Relaxed structures: AlSb

One point defect at a time was put into strained AlSb: Al vacancy; Al-on-Sb antisite; H interstitial. The perfect cell has 36 atoms. Its lattice was held, and the atoms relaxed.

AlSb (P3m1), under +0.8% of biaxial strain in the (0001) plane, relaxed in PBEsol (VASP):
{"group": "P3m1", "cell": {"a": 4.385, "c": 7.131}, "sites": [["Al", "1b", "1/3", "2/3", 0.4996], ["Al", "1c", "2/3", "1/3", 0.9996], ["Sb", "1b", "1/3", "2/3", 0.8755], ["Sb", "1c", "2/3", "1/3", 0.3756]]}

A neutral Al vacancy in AlSb (P3m1), under +0.8% of biaxial strain in the (0001) plane, 36-atom cell, spin-polarized, relaxed in PBEsol (VASP):
{"group": "R3m", "cell": {"a": 13.154, "c": 21.392}, "sites": [["Al", "3a", 0, 0, 0.0551], ["Al", "3a", 0, 0, 0.3888], ["Al", "9b", 0.2128, 0.1064, 0.5581], ["Al", "9b", 0.222, 0.111, 0.8858], ["Al", "9b", 0.2222, 0.4444, 0.8887], ["Al", "18c", 0.0047, 0.3369, 0.3892], ["Sb", "3a", 0, 0, 0.2634], ["Sb", "3a", 0, 0, 0.6139], ["Sb", "3a", 0, 0, 0.9298], ["Sb", "9b", 0.2034, 0.1017, 0.76], ["Sb", "9b", 0.2211, 0.1106, 0.4317], ["Sb", "9b", 0.222, 0.444, 0.7633], ["Sb", "18c", 0.0003, 0.3327, 0.5964]]}

A neutral Al-on-Sb antisite in AlSb (P3m1), under +0.8% of biaxial strain in the (0001) plane, 36-atom cell, relaxed in PBEsol (VASP):
{"group": "R3m", "cell": {"a": 13.154, "c": 21.392}, "sites": [["Al", "3a", 0, 0, 0.0562], ["Al", "3a", 0, 0, 0.3885], ["Al", "3a", 0, 0, 0.5996], ["Al", "3a", 0, 0, 0.7185], ["Al", "9b", 0.2142, 0.1071, 0.5543], ["Al", "9b", 0.2218, 0.4436, 0.5568], ["Al", "9b", 0.222, 0.444, 0.8891], ["Al", "18c", 0.0021, 0.3347, 0.3891], ["Sb", "3a", 0, 0, 0.2633], ["Sb", "3a", 0, 0, 0.9309], ["Sb", "9b", 0.2204, 0.1102, 0.765], ["Sb", "9b", 0.2217, 0.4433, 0.096], ["Sb", "9b", 0.222, 0.444, 0.7638], ["Sb", "18c", 0.003, 0.3352, 0.2638]]}

A neutral H interstitial in AlSb (P3m1), under +0.8% of biaxial strain in the (0001) plane, 36-atom cell, relaxed in PBEsol (VASP):
37
Lattice="6.5769 3.7971 7.1307 0 7.5943 -7.1307 -6.5769 3.7971 7.1307" pbc="T T T"
Sb -0.035 4.996 -4.502
Sb -2.146 8.884 -4.466
Sb 2.167 8.578 -4.355
Sb 0.057 10.156 -0.987
Sb 0.055 2.561 -0.875
Sb -2.142 6.321 -0.915
Sb 4.425 10.144 -0.925
Sb -4.364 10.169 -0.915
Sb 2.205 6.34 -0.814
Al -2.136 8.89 -0.144
Al 2.227 8.903 -0.028
Al 0.024 5.073 0.115
Sb -1.987 8.976 2.506
Sb -4.458 5.063 2.629
Sb 4.293 5.008 2.729
Sb 2.249 8.848 2.659
Sb 0.02 12.709 2.658
Sb -0.255 5.179 2.776
Al 0.097 2.586 3.453
Al 2.07 6.292 3.518
Al 4.424 10.143 3.538
Al 0.119 10.192 3.55
Al -2.706 6.725 3.745
Al -4.296 9.484 3.744
H -4.116 7.75 4.308
Sb 2.23 6.351 6.206
Sb -0.006 10.12 6.225
Sb -2.175 6.33 6.317
Al 0.057 5.068 7.102
Al 4.424 5.084 7.105
Al 2.21 8.885 7.085
Al 0.033 12.657 7.085
Al -4.362 5.075 7.246
Al -2.19 8.859 7.194
Al -2.283 6.237 10.648
Al 2.229 6.351 10.669
Al -0.081 10.077 10.695
